Relaxed structures: SnGe3Te4

Biaxial strain was applied to SnGe3Te4 in the (001) plane. Positive strain is tensile. Indices refer to the conventional cell of the ordered crystal (Pm). The atoms and the rest of the lattice relaxed, so that the only stress is the imposed one.

SnGe3Te4 (Pm), relaxed in LDA (CP2K):
{"group": "Pm", "cell": {"a": 4.483, "b": 4.185, "c": 11.63, "beta": 90.77}, "sites": [["Ge", "1a", 0.6051, 0, 0.3776], ["Ge", "1b", 0.094, 0.5, 0.1266], ["Ge", "1b", 0.3987, 0.5, 0.6197], ["Sn", "1a", 0.9269, 0, 0.8881], ["Te", "1a", 0.5026, 0, 0.1421], ["Te", "1a", 0.986, 0, 0.6333], ["Te", "1b", 0.0116, 0.5, 0.359], ["Te", "1b", 0.4752, 0.5, 0.8536]]}

SnGe3Te4 (Pm), +1% biaxial strain in the (001) plane, relaxed in rev-vdW-DF2 (VASP):
{"group": "Pm", "cell": {"a": 4.623, "b": 4.308, "c": 11.868, "beta": 90.85}, "sites": [["Ge", "1a", 0.6131, 0, 0.3745], ["Ge", "1b", 0.1024, 0.5, 0.128], ["Ge", "1b", 0.39, 0.5, 0.6238], ["Sn", "1a", 0.9221, 0, 0.885], ["Te", "1a", 0.5011, 0, 0.1421], ["Te", "1a", 0.9865, 0, 0.6336], ["Te", "1b", 0.0106, 0.5, 0.3577], ["Te", "1b", 0.4741, 0.5, 0.8553]]}

SnGe3Te4 (Pm), +1% biaxial strain in the (001) plane, relaxed in LDA (CP2K):
{"group": "Pm", "cell": {"a": 4.528, "b": 4.227, "c": 11.579, "beta": 90.64}, "sites": [["Ge", "1a", 0.6064, 0, 0.3782], ["Ge", "1b", 0.0975, 0.5, 0.1258], ["Ge", "1b", 0.398, 0.5, 0.62], ["Sn", "1a", 0.9228, 0, 0.8872], ["Te", "1a", 0.4989, 0, 0.1427], ["Te", "1a", 0.9918, 0, 0.633], ["Te", "1b", 0.0066, 0.5, 0.3584], ["Te", "1b", 0.4779, 0.5, 0.8547]]}

SnGe3Te4 (Pm), +2% biaxial strain in the (001) plane, relaxed in rev-vdW-DF2 (VASP):
{"group": "Pm", "cell": {"a": 4.668, "b": 4.351, "c": 11.825, "beta": 90.76}, "sites": [["Ge", "1a", 0.6134, 0, 0.3752], ["Ge", "1b", 0.1035, 0.5, 0.1271], ["Ge", "1b", 0.3906, 0.5, 0.6236], ["Sn", "1a", 0.9194, 0, 0.885], ["Te", "1a", 0.4954, 0, 0.1428], ["Te", "1a", 0.9943, 0, 0.6337], ["Te", "1b", 0.0043, 0.5, 0.3571], ["Te", "1b", 0.4791, 0.5, 0.8556]]}

SnGe3Te4 (Pm), +2% biaxial strain in the (001) plane, relaxed in LDA (CP2K):
{"group": "Pm", "cell": {"a": 4.572, "b": 4.269, "c": 11.521, "beta": 90.5}, "sites": [["Ge", "1a", 0.6066, 0, 0.3793], ["Ge", "1b", 0.0997, 0.5, 0.1248], ["Ge", "1b", 0.3983, 0.5, 0.6194], ["Sn", "1a", 0.9204, 0, 0.8872], ["Te", "1a", 0.4937, 0, 0.1435], ["Te", "1a", 0.9991, 0, 0.6329], ["Te", "1b", 0, 0.5, 0.358], ["Te", "1b", 0.4822, 0.5, 0.8549]]}

SnGe3Te4 (Pm), +3% biaxial strain in the (001) plane, relaxed in rev-vdW-DF2 (VASP):
{"group": "Pm", "cell": {"a": 4.714, "b": 4.394, "c": 11.771, "beta": 90.64}, "sites": [["Ge", "1a", 0.6132, 0, 0.3762], ["Ge", "1b", 0.1045, 0.5, 0.1266], ["Ge", "1b", 0.3916, 0.5, 0.6224], ["Sn", "1a", 0.9172, 0, 0.8854], ["Te", "1a", 0.0022, 0, 0.634], ["Te", "1a", 0.4896, 0, 0.1435], ["Te", "1b", 0.484, 0.5, 0.8551], ["Te", "1b", 0.9975, 0.5, 0.3567]]}

SnGe3Te4 (Pm), +3% biaxial strain in the (001) plane, relaxed in LDA (CP2K):
{"group": "Pm", "cell": {"a": 4.617, "b": 4.31, "c": 11.463, "beta": 90.41}, "sites": [["Ge", "1a", 0.6071, 0, 0.3804], ["Ge", "1b", 0.1013, 0.5, 0.1237], ["Ge", "1b", 0.3982, 0.5, 0.6184], ["Sn", "1a", 0.9182, 0, 0.8877], ["Te", "1a", 0.006, 0, 0.6333], ["Te", "1a", 0.4883, 0, 0.1442], ["Te", "1b", 0.487, 0.5, 0.8549], ["Te", "1b", 0.9939, 0.5, 0.3574]]}

SnGe3Te4 (Pm), +3% biaxial strain in the (001) plane, other dimensions held, relaxed in rev-vdW-DF2 (VASP):
{"group": "Pm", "cell": {"a": 4.714, "b": 4.394, "c": 11.908, "beta": 91.1}, "sites": [["Ge", "1a", 0.6183, 0, 0.3729], ["Ge", "1b", 0.1064, 0.5, 0.1288], ["Ge", "1b", 0.3862, 0.5, 0.6257], ["Sn", "1a", 0.9157, 0, 0.8829], ["Te", "1a", 0.4935, 0, 0.1426], ["Te", "1a", 0.9952, 0, 0.6342], ["Te", "1b", 0.0045, 0.5, 0.3568], ["Te", "1b", 0.4801, 0.5, 0.8561]]}

SnGe3Te4 (Pm), +3% biaxial strain in the (001) plane, other dimensions held, relaxed in LDA (CP2K):
{"group": "Pm", "cell": {"a": 4.617, "b": 4.31, "c": 11.625, "beta": 90.8}, "sites": [["Ge", "1a", 0.6128, 0, 0.376], ["Ge", "1b", 0.1037, 0.5, 0.127], ["Ge", "1b", 0.3928, 0.5, 0.6227], ["Sn", "1a", 0.9154, 0, 0.8844], ["Te", "1a", 0.4937, 0, 0.1428], ["Te", "1a", 0.9982, 0, 0.6332], ["Te", "1b", 0.0021, 0.5, 0.3579], ["Te", "1b", 0.4814, 0.5, 0.8561]]}
